Tetragonal EuLaNiGa7 from first principles

The starting structure is that of La2AuGa7 (P4mm), with the La on one of its sites replaced by Eu, and Au replaced by Ni.

VASP relaxed the atoms and the lattice in PBE+U, with PBE PAW potentials (Ni_pv, Ga_d, La, Eu), a 520 eV cutoff, Gaussian smearing of 0.1 eV, U = 6 eV on Eu f and 6×6×3 k-points along the computed cell's own vectors. The spins are collinear and spin–orbit coupling is left out, so no moment has an orbital part. An atom's moment is the part within a sphere round it, so the atoms' moments needn't add up to the cell's. In a test, a search of spin orders like the one below ended with antiparallel spins for three in four known antiferromagnets, and with parallel ones for seven in eight ferromagnets.

Computing times, on virtual CPUs of a shared Intel Xeon server
Method | k-points | Work | Runs | Total CPU time
PBE+U (VASP) | 6×6×3 | 1 cell of 10 atoms, relaxed | 6 | 12 h
A total includes any relaxation, mostly from another method's geometry, and further runs for band edges, spin states, other properties or references, whose cells and meshes can differ.

The PBE+U formation energy is against the pure elements, each relaxed by the same method, and has no fitted corrections. In a test on known compounds, such values lay typically 0.05 eV per atom from measured enthalpies, and over 0.18 in one case of ten. It doesn't show whether the crystal is stable against other compounds.

The crystal is tetragonal (P4mm). Its 10-atom cell in POSCAR format:
EuLaNiGa7
1.0
4.3302 0 0
0 4.3302 0
0 0 10.6812
Ni Ga La Eu
1 7 1 1
Direct
0.5 0.5 0.1279
0 0.5 0.2337
0.5 0 0.7552
0.5 0 0.2337
0 0.5 0.7552
0 0 0.6177
0 0 0.3811
0.5 0.5 0.9071
0 0 0.9991
0.5 0.5 0.4892

Spin moments in μB, in the same order of atoms:
PBE+U: −0.01 −0.01 −0.01 −0.01 −0.01 −0.01 0.00 −0.01 0.00 6.72

Net spin moment of the 10-atom cell: PBE+U gives 7.04 μB
Formation energy: PBE+U gives −0.524 eV/atom
Volume: PBE+U gives 20.03 Å³ per atom

In PBE+U the state given has parallel spins, and no gap or one of under 0.1 eV. Its spins started with sizes of 1.5 μB on Ni and 7 μB on Eu. The crystal was first relaxed from a start with the spin of Eu opposed to those of the 3d metals, and two other patterns of signs were then tried at that geometry. The first state is the one given. The nearest other had antiparallel spins that cancel, and lay within 1 meV per atom of Eu of it, above or below. So small a difference leaves the true order open. The relaxation kept the symmetry of the atoms and their starting spins. Any distortions of under 0.02 Å were then averaged out.